Relaxed structures: BaLaAl2Ge2

In BaLaAl2Ge2, one Al atom in 8 was replaced by Ni, Ga or Hg. All runs used one cell of 24 atoms, in which the atoms and the lattice relaxed.

BaLaAl2Ge2 (P-3m1), relaxed in r2SCAN:
{"group": "P-3m1", "cell": {"a": 4.292, "c": 9.771}, "sites": [["Al", "2d", "1/3", "2/3", 0.2756], ["Ba", "1a", 0, 0, 0], ["Ge", "2d", "1/3", "2/3", 0.7439], ["La", "1b", 0, 0, 0.5]]}

BaLaAl2Ge2 (P-3m1), relaxed in PBEsol:
{"group": "P-3m1", "cell": {"a": 4.283, "c": 9.443}, "sites": [["Al", "2d", "1/3", "2/3", 0.2627], ["Ba", "1a", 0, 0, 0], ["Ge", "2d", "1/3", "2/3", 0.728], ["La", "1b", 0, 0, 0.5]]}

Ni substituting for Al in BaLaAl2Ge2 (P-3m1), 1 in 8, relaxed in r2SCAN:
{"group": "P3m1", "cell": {"a": 8.583, "c": 9.675}, "sites": [["Al", "1c", "2/3", "1/3", 0.7096], ["Al", "3d", 0.007, 0.5035, 0.2636], ["Al", "3d", 0.1668, 0.3336, 0.7184], ["Ba", "1b", "1/3", "2/3", 0.0006], ["Ba", "3d", 0.3275, 0.1637, 0.0048], ["Ge", "1a", 0, 0, 0.7442], ["Ge", "1c", "2/3", "1/3", 0.2687], ["Ge", "3d", 0.1589, 0.3177, 0.2711], ["Ge", "3d", 0.5005, 0.0011, 0.7475], ["La", "1b", "1/3", "2/3", 0.4962], ["La", "3d", 0.3254, 0.1627, 0.493], ["Ni", "1a", 0, 0, 0.2858]]}

Ni substituting for Al in BaLaAl2Ge2 (P-3m1), 1 in 8, relaxed in PBEsol:
{"group": "P3m1", "cell": {"a": 8.548, "c": 9.418}, "sites": [["Al", "1c", "2/3", "1/3", 0.7079], ["Al", "3d", 0.0072, 0.5036, 0.264], ["Al", "3d", 0.1669, 0.3338, 0.7184], ["Ba", "1b", "1/3", "2/3", 0.0003], ["Ba", "3d", 0.3269, 0.1635, 0.0046], ["Ge", "1a", 0, 0, 0.7419], ["Ge", "1c", "2/3", "1/3", 0.2701], ["Ge", "3d", 0.1587, 0.3175, 0.2723], ["Ge", "3d", 0.5006, 0.0012, 0.7462], ["La", "1b", "1/3", "2/3", 0.4969], ["La", "3d", 0.3255, 0.1628, 0.4935], ["Ni", "1a", 0, 0, 0.2859]]}

Ga substituting for Al in BaLaAl2Ge2 (P-3m1), 1 in 8, relaxed in r2SCAN:
{"group": "P3m1", "cell": {"a": 8.58, "c": 9.779}, "sites": [["Al", "1c", "2/3", "1/3", 0.7455], ["Al", "3d", 0.0012, 0.5006, 0.2776], ["Al", "3d", 0.1661, 0.3321, 0.7222], ["Ba", "1b", "1/3", "2/3", 0.9967], ["Ba", "3d", 0.3329, 0.1665, 0.0016], ["Ga", "1a", 0, 0, 0.3028], ["Ge", "1a", 0, 0, 0.7529], ["Ge", "1c", "2/3", "1/3", 0.2615], ["Ge", "3d", 0.1662, 0.3323, 0.2455], ["Ge", "3d", 0.5001, 0.0001, 0.735], ["La", "1b", "1/3", "2/3", 0.4961], ["La", "3d", 0.3343, 0.1672, 0.4995]]}

Ga substituting for Al in BaLaAl2Ge2 (P-3m1), 1 in 8, relaxed in PBEsol:
{"group": "P3m1", "cell": {"a": 8.565, "c": 9.448}, "sites": [["Al", "1c", "2/3", "1/3", 0.7482], ["Al", "3d", 0.0002, 0.5001, 0.2715], ["Al", "3d", 0.1666, 0.3333, 0.7321], ["Ba", "1b", "1/3", "2/3", 0.9974], ["Ba", "3d", 0.3317, 0.1658, 0.0012], ["Ga", "1a", 0, 0, 0.2943], ["Ge", "1a", 0, 0, 0.7391], ["Ge", "1c", "2/3", "1/3", 0.2673], ["Ge", "3d", 0.1663, 0.3326, 0.2553], ["Ge", "3d", 0.5004, 0.0007, 0.7259], ["La", "1b", "1/3", "2/3", 0.4969], ["La", "3d", 0.333, 0.1665, 0.4996]]}

Hg substituting for Al in BaLaAl2Ge2 (P-3m1), 1 in 8, relaxed in r2SCAN:
{"group": "P3m1", "cell": {"a": 8.659, "c": 9.709}, "sites": [["Al", "1c", "2/3", "1/3", 0.733], ["Al", "3d", 0.0007, 0.5003, 0.2692], ["Al", "3d", 0.1661, 0.3322, 0.7185], ["Ba", "1b", "1/3", "2/3", 0.9982], ["Ba", "3d", 0.3335, 0.1668, 0.0006], ["Ge", "1a", 0, 0, 0.7493], ["Ge", "1c", "2/3", "1/3", 0.267], ["Ge", "3d", 0.0004, 0.5002, 0.7417], ["Ge", "3d", 0.1717, 0.3435, 0.2591], ["Hg", "1a", 0, 0, 0.2852], ["La", "1b", "1/3", "2/3", 0.4968], ["La", "3d", 0.3381, 0.169, 0.5012]]}

Hg substituting for Al in BaLaAl2Ge2 (P-3m1), 1 in 8, relaxed in PBEsol:
{"group": "P3m1", "cell": {"a": 8.634, "c": 9.414}, "sites": [["Al", "1c", "2/3", "1/3", 0.7368], ["Al", "3d", 0.1662, 0.3325, 0.7245], ["Al", "3d", 0.5001, 0.0002, 0.2648], ["Ba", "1b", "1/3", "2/3", 0.9987], ["Ba", "3d", 0.3333, 0.1667, 0], ["Ge", "1a", 0, 0, 0.7384], ["Ge", "1c", "2/3", "1/3", 0.2702], ["Ge", "3d", 0.0003, 0.5001, 0.7347], ["Ge", "3d", 0.1718, 0.3436, 0.2688], ["Hg", "1a", 0, 0, 0.2779], ["La", "1b", "1/3", "2/3", 0.4985], ["La", "3d", 0.3376, 0.1688, 0.5005]]}
